Relaxed structures: WAs2

In WAs2, one W atom in 12 was replaced by Zn, Ga or Se. All runs used one cell of 36 atoms, in which the atoms and the lattice relaxed.

Zn substituting for W in WAs2 (C2/m), 1 in 12, relaxed in r2SCAN:
36
Lattice="0.7598 5.0588 6.6806 0.7598 -5.0588 6.6806 9.1461 0 0.01" pbc="T T T"
As 3.353 0 0.699
Zn 0.829 0 1.314
As 1.459 -1.721 3.128
As 6.005 0 3.136
As 1.459 1.721 3.128
As 8.408 0 3.499
As 3.851 -1.716 3.559
As 3.851 1.716 3.559
W 9.248 -1.655 5.324
W 4.654 0 5.325
W 9.248 1.655 5.324
W 4.72 -3.362 5.355
W 4.72 3.362 5.355
As 2.033 0 5.927
As 2.034 -3.267 5.952
As 6.609 -1.681 5.974
As 6.609 1.681 5.974
As 2.034 3.267 5.952
As 8.605 -3.274 7.339
As 8.605 3.274 7.339
As 4.041 -1.661 7.411
As 8.591 0 7.401
As 4.041 1.661 7.411
W 5.96 -3.32 8.017
W 1.386 -1.589 8.024
W 5.951 0 8.033
W 1.386 1.589 8.024
W 5.96 3.32 8.017
As 6.8 -1.682 9.827
As 6.8 1.682 9.827
As 2.243 0 9.88
As 9.216 -1.66 10.269
As 4.648 0 10.264
As 9.216 1.66 10.269
W 10.025 0 12.15
As 7.383 0 12.699

Zn substituting for W in WAs2 (C2/m), 1 in 12, relaxed in PBEsol:
36
Lattice="0.7764 4.9797 6.6596 0.7764 -4.9797 6.6596 9.1284 0 0.0346" pbc="T T T"
As 3.325 0 0.722
Zn 0.784 0 1.273
As 1.463 -1.683 3.115
As 6.002 0 3.147
As 1.463 1.683 3.115
As 8.408 0 3.512
As 3.855 -1.691 3.56
As 3.855 1.691 3.56
W 9.248 -1.637 5.338
W 4.662 0 5.328
W 9.248 1.637 5.338
W 4.723 -3.318 5.358
W 4.723 3.318 5.358
As 2.067 -3.219 5.916
As 2.062 0 5.897
As 2.067 3.219 5.916
As 6.626 -1.658 5.956
As 6.626 1.658 5.956
As 8.595 -3.228 7.364
As 4.04 -1.641 7.413
As 8.577 0 7.412
As 4.04 1.641 7.413
As 8.595 3.228 7.364
W 5.974 -3.275 8.005
W 1.404 -1.565 7.992
W 5.962 0 8.015
W 1.404 1.565 7.992
W 5.974 3.275 8.005
As 6.815 -1.655 9.811
As 6.815 1.655 9.811
As 2.265 0 9.85
As 4.668 0 10.238
As 9.229 -1.632 10.259
As 9.229 1.632 10.259
W 10.048 0 12.136
As 7.42 0 12.663

Ga substituting for W in WAs2 (C2/m), 1 in 12, relaxed in r2SCAN:
36
Lattice="0.7473 5.1853 6.5686 0.7473 -5.1853 6.5686 9.1504 0 -0.0077" pbc="T T T"
As 3.429 0 0.639
Ga 0.896 0 1.323
As 1.433 -1.797 3.007
As 5.945 0 2.952
As 1.433 1.797 3.007
As 8.325 0 3.395
As 3.83 -1.767 3.452
As 3.83 1.767 3.452
W 9.231 -1.631 5.192
W 4.603 0 5.202
W 9.231 1.631 5.192
W 4.675 -3.334 5.286
W 4.675 3.334 5.286
As 2.022 -3.267 5.839
As 6.601 -1.658 5.844
As 2.014 0 5.798
As 6.601 1.658 5.844
As 2.022 3.267 5.839
As 8.601 -3.286 7.207
As 8.601 3.286 7.207
As 4.017 -1.642 7.27
As 8.563 0 7.267
As 4.017 1.642 7.27
W 5.978 -3.281 7.835
W 5.978 3.281 7.835
W 1.36 -1.564 7.898
W 5.964 0 7.895
W 1.36 1.564 7.898
As 6.799 -1.719 9.681
As 6.799 1.719 9.681
As 2.251 0 9.764
As 9.211 -1.67 10.139
As 9.211 1.67 10.139
As 4.667 0 10.19
W 10.08 0 12.038
As 7.353 0 12.569

Ga substituting for W in WAs2 (C2/m), 1 in 12, relaxed in PBEsol:
36
Lattice="0.7712 5.0144 6.6267 0.7712 -5.0144 6.6267 9.1483 0 0.0258" pbc="T T T"
As 3.368 0 0.696
Ga 0.812 0 1.302
As 1.463 -1.737 3.083
As 5.987 0 3.11
As 1.463 1.737 3.083
As 3.859 -1.709 3.526
As 8.379 0 3.483
As 3.859 1.709 3.526
W 4.722 -3.319 5.33
W 9.259 -1.634 5.29
W 4.641 0 5.289
W 9.259 1.634 5.29
W 4.722 3.319 5.33
As 2.075 -3.205 5.869
As 6.629 -1.657 5.916
As 2.053 0 5.854
As 6.629 1.657 5.916
As 2.075 3.205 5.869
As 8.6 -3.222 7.334
As 8.6 3.222 7.334
As 4.038 -1.639 7.369
As 8.575 0 7.361
As 4.038 1.639 7.369
W 5.986 -3.266 7.95
W 5.986 3.266 7.95
W 1.391 -1.546 7.955
W 5.97 0 7.964
W 1.391 1.546 7.955
As 6.824 -1.66 9.763
As 2.267 0 9.819
As 6.824 1.66 9.763
As 9.239 -1.619 10.221
As 4.677 0 10.195
As 9.239 1.619 10.221
W 10.102 0 12.122
As 7.432 0 12.619

Se substituting for W in WAs2 (C2/m), 1 in 12, relaxed in r2SCAN:
36
Lattice="0.764 5.1933 6.6004 0.764 -5.1933 6.6004 9.1725 0 0.0125" pbc="T T T"
As 3.577 0 0.678
Se 1.286 0 1.668
As 5.978 0 2.951
As 1.485 -1.943 3.09
As 1.485 1.943 3.09
As 3.884 -1.783 3.489
As 8.328 0 3.464
As 3.884 1.783 3.489
W 9.237 -1.647 5.212
W 4.64 0 5.223
W 9.237 1.647 5.212
W 4.689 -3.356 5.306
W 4.689 3.356 5.306
As 1.999 0 5.809
As 1.983 -3.34 5.897
As 6.614 -1.675 5.874
As 6.614 1.675 5.874
As 1.983 3.34 5.897
As 8.652 -3.343 7.246
As 8.652 3.343 7.246
As 4.02 -1.65 7.283
As 8.583 0 7.298
As 4.02 1.65 7.283
W 5.998 -3.265 7.886
W 1.37 -1.567 7.916
W 5.96 0 7.932
W 1.37 1.567 7.916
W 5.998 3.265 7.886
As 6.817 -1.709 9.725
As 6.817 1.709 9.725
As 2.261 0 9.779
As 9.208 -1.665 10.184
As 4.668 0 10.234
As 9.208 1.665 10.184
W 10.028 0 12.003
As 7.386 0 12.582

Se substituting for W in WAs2 (C2/m), 1 in 12, relaxed in PBEsol:
36
Lattice="0.778 5.1018 6.5896 0.778 -5.1018 6.5896 9.1525 0 0.0341" pbc="T T T"
As 3.547 0 0.696
Se 1.231 0 1.635
As 5.973 0 2.968
As 1.49 -1.923 3.089
As 1.49 1.923 3.089
As 3.886 -1.75 3.491
As 8.337 0 3.477
As 3.886 1.75 3.491
W 9.239 -1.638 5.234
W 4.657 0 5.231
W 9.239 1.638 5.234
W 4.698 -3.306 5.312
W 4.698 3.306 5.312
As 2.027 0 5.784
As 2.019 -3.297 5.887
As 6.63 -1.651 5.861
As 6.63 1.651 5.861
As 2.019 3.297 5.887
As 8.639 -3.301 7.289
As 4.014 -1.625 7.295
As 8.559 0 7.307
As 4.014 1.625 7.295
As 8.639 3.301 7.289
W 6.002 -3.21 7.884
W 1.379 -1.532 7.898
W 5.956 0 7.922
W 1.379 1.532 7.898
W 6.002 3.21 7.884
As 6.822 -1.675 9.722
As 6.822 1.675 9.722
As 2.275 0 9.766
As 9.212 -1.631 10.181
As 4.681 0 10.211
As 9.212 1.631 10.181
W 10.039 0 12.008
As 7.409 0 12.551
